Relaxed structures: ZrCuAl

Films of ZrCuAl with (11-20) faces were cut to different thicknesses. Each has the bulk's composition, and bare surfaces. The in-plane lattice was held at the bulk's, and all atoms relaxed.

ZrCuAl (P-6m2), relaxed in r2SCAN:
{"group": "P-6m2", "cell": {"a": 4.22, "c": 6.557}, "sites": [["Al", "2i", "2/3", "1/3", 0.2601], ["Cu", "2h", "1/3", "2/3", 0.2166], ["Zr", "1a", 0, 0, 0], ["Zr", "1b", 0, 0, 0.5]]}

ZrCuAl (P-6m2), relaxed in r2SCAN+SOC:
{"group": "P-6m2", "cell": {"a": 4.219, "c": 6.557}, "sites": [["Al", "2i", "2/3", "1/3", 0.2602], ["Cu", "2h", "1/3", "2/3", 0.2164], ["Zr", "1a", 0, 0, 0], ["Zr", "1b", 0, 0, 0.5]]}

The (11-20) surface of ZrCuAl (P-6m2), 4.2 Å film, relaxed in r2SCAN:
12
Lattice="6.5424 0 0 0 7.314 0 0 0 15.1071" pbc="T T F"
Al 1.636 6.039 6.238
Al 4.907 6.039 6.238
Cu 1.636 1.275 6.562
Cu 4.907 1.275 6.562
Zr 0 3.657 6.85
Zr 3.271 3.657 6.85
Zr 0 0 8.257
Zr 3.271 0 8.257
Cu 1.636 4.932 8.545
Cu 4.907 4.932 8.545
Al 1.636 2.382 8.869
Al 4.907 2.382 8.869

The (11-20) surface of ZrCuAl (P-6m2), 4.2 Å film, relaxed in PBEsol:
12
Lattice="6.4582 0 0 0 7.2891 0 0 0 15.1071" pbc="T T F"
Al 1.614 6.021 6.223
Al 4.844 6.021 6.223
Cu 1.615 1.28 6.566
Cu 4.844 1.28 6.566
Zr 0 3.633 6.861
Zr 3.229 3.633 6.861
Zr 0 7.277 8.246
Zr 3.229 7.277 8.246
Cu 1.615 4.924 8.541
Cu 4.844 4.924 8.541
Al 1.614 2.376 8.884
Al 4.844 2.376 8.884

The (11-20) surface of ZrCuAl (P-6m2), 4.2 Å film, relaxed in r2SCAN+SOC:
12
Lattice="6.5422 0 0 0 7.3146 0 0 0 15.1071" pbc="T T F"
Al 1.636 6.039 6.238
Al 4.907 6.039 6.238
Cu 1.636 1.276 6.559
Cu 4.907 1.276 6.559
Zr 0 3.657 6.853
Zr 3.271 3.657 6.853
Zr 0 0 8.254
Zr 3.271 0 8.254
Cu 1.636 4.933 8.548
Cu 4.907 4.933 8.548
Al 1.636 2.381 8.869
Al 4.907 2.381 8.869

The (11-20) surface of ZrCuAl (P-6m2), 6.3 Å film, relaxed in r2SCAN:
18
Lattice="6.5424 0 0 0 7.314 0 0 0 17.2142" pbc="T T F"
Al 1.397 6.067 6.388
Al 5.145 6.067 6.388
Cu 1.961 1.218 6.586
Cu 4.582 1.218 6.586
Zr 0 3.503 6.551
Zr 3.271 3.852 6.744
Zr 0 0.1 8.607
Al 1.68 2.467 8.607
Al 4.863 2.467 8.607
Cu 1.33 4.905 8.607
Cu 5.212 4.905 8.607
Zr 3.271 7.133 8.607
Zr 3.271 3.852 10.47
Cu 1.961 1.218 10.629
Cu 4.582 1.218 10.629
Zr 0 3.503 10.663
Al 1.397 6.067 10.826
Al 5.145 6.067 10.826

The (11-20) surface of ZrCuAl (P-6m2), 6.3 Å film, relaxed in PBEsol:
18
Lattice="6.4582 0 0 0 7.2891 0 0 0 17.2142" pbc="T T F"
Al 1.404 6.048 6.395
Al 5.054 6.048 6.395
Cu 1.927 1.219 6.589
Cu 4.531 1.219 6.589
Zr 0 3.481 6.563
Zr 3.229 3.822 6.737
Zr 0 0.112 8.607
Al 1.667 2.463 8.607
Al 4.791 2.463 8.607
Cu 1.31 4.893 8.607
Cu 5.148 4.893 8.607
Zr 3.229 7.106 8.607
Zr 3.229 3.822 10.477
Cu 1.927 1.219 10.625
Cu 4.531 1.219 10.625
Zr 0 3.481 10.651
Al 1.404 6.048 10.819
Al 5.054 6.048 10.819

The (11-20) surface of ZrCuAl (P-6m2), 6.3 Å film, relaxed in r2SCAN+SOC:
18
Lattice="6.5422 0 0 0 7.3146 0 0 0 17.2142" pbc="T T F"
Al 1.396 6.068 6.388
Al 5.146 6.068 6.388
Cu 1.962 1.218 6.586
Cu 4.58 1.218 6.586
Zr 0 3.501 6.553
Zr 3.271 3.854 6.741
Zr 0 0.103 8.607
Al 1.686 2.468 8.607
Al 4.857 2.468 8.607
Cu 1.329 4.905 8.607
Cu 5.213 4.905 8.607
Zr 3.271 7.127 8.607
Zr 3.271 3.854 10.473
Cu 1.962 1.218 10.628
Cu 4.58 1.218 10.628
Zr 0 3.501 10.661
Al 1.396 6.068 10.826
Al 5.146 6.068 10.826

The (11-20) surface of ZrCuAl (P-6m2), 8.4 Å film, relaxed in r2SCAN:
24
Lattice="6.5424 0 0 0 7.314 0 0 0 19.3213" pbc="T T F"
Al 1.457 6.044 6.326
Al 5.085 6.044 6.326
Zr 0 3.519 6.513
Cu 1.952 1.236 6.583
Cu 4.59 1.236 6.583
Zr 3.271 3.791 6.839
Zr 0 0.04 8.454
Cu 1.347 4.886 8.582
Cu 5.196 4.886 8.582
Zr 3.271 7.283 8.582
Al 1.576 2.46 8.692
Al 4.967 2.46 8.692
Al 1.576 6.117 10.629
Al 4.967 6.117 10.629
Cu 1.347 1.229 10.74
Cu 5.196 1.229 10.74
Zr 3.271 3.626 10.739
Zr 0 3.697 10.867
Zr 3.271 0.134 12.482
Cu 1.952 4.893 12.738
Cu 4.59 4.893 12.738
Zr 0 7.176 12.809
Al 1.457 2.387 12.995
Al 5.085 2.387 12.995

The (11-20) surface of ZrCuAl (P-6m2), 8.4 Å film, relaxed in PBEsol:
24
Lattice="6.4582 0 0 0 7.2891 0 0 0 19.3213" pbc="T T F"
Al 1.475 6.023 6.328
Al 4.983 6.023 6.328
Zr 0 3.496 6.528
Cu 1.909 1.24 6.593
Cu 4.549 1.24 6.593
Zr 3.229 3.762 6.851
Zr 0 0.046 8.436
Cu 1.323 4.869 8.576
Cu 5.135 4.869 8.576
Zr 3.229 7.258 8.569
Al 1.562 2.454 8.713
Al 4.896 2.454 8.713
Al 1.562 6.099 10.608
Al 4.896 6.099 10.608
Cu 1.323 1.225 10.745
Cu 5.135 1.225 10.745
Zr 3.229 3.614 10.752
Zr 0 3.691 10.885
Zr 3.229 0.117 12.47
Cu 1.909 4.884 12.728
Cu 4.549 4.884 12.728
Zr 0 7.141 12.793
Al 1.475 2.378 12.994
Al 4.983 2.378 12.994

The (11-20) surface of ZrCuAl (P-6m2), 8.4 Å film, relaxed in r2SCAN+SOC:
24
Lattice="6.5422 0 0 0 7.3146 0 0 0 19.3213" pbc="T T F"
Al 1.458 6.044 6.326
Al 5.085 6.044 6.326
Zr 0 3.52 6.512
Cu 1.951 1.236 6.583
Cu 4.591 1.236 6.583
Zr 3.271 3.791 6.837
Zr 0 0.04 8.453
Cu 1.346 4.886 8.581
Cu 5.196 4.886 8.581
Zr 3.271 7.282 8.582
Al 1.575 2.46 8.692
Al 4.967 2.46 8.692
Al 1.575 6.118 10.629
Al 4.967 6.118 10.629
Cu 1.346 1.229 10.74
Cu 5.196 1.229 10.74
Zr 3.271 3.625 10.74
Zr 0 3.698 10.868
Zr 3.271 0.134 12.484
Cu 1.951 4.894 12.739
Cu 4.591 4.894 12.739
Zr 0 7.177 12.809
Al 1.458 2.387 12.995
Al 5.085 2.387 12.995
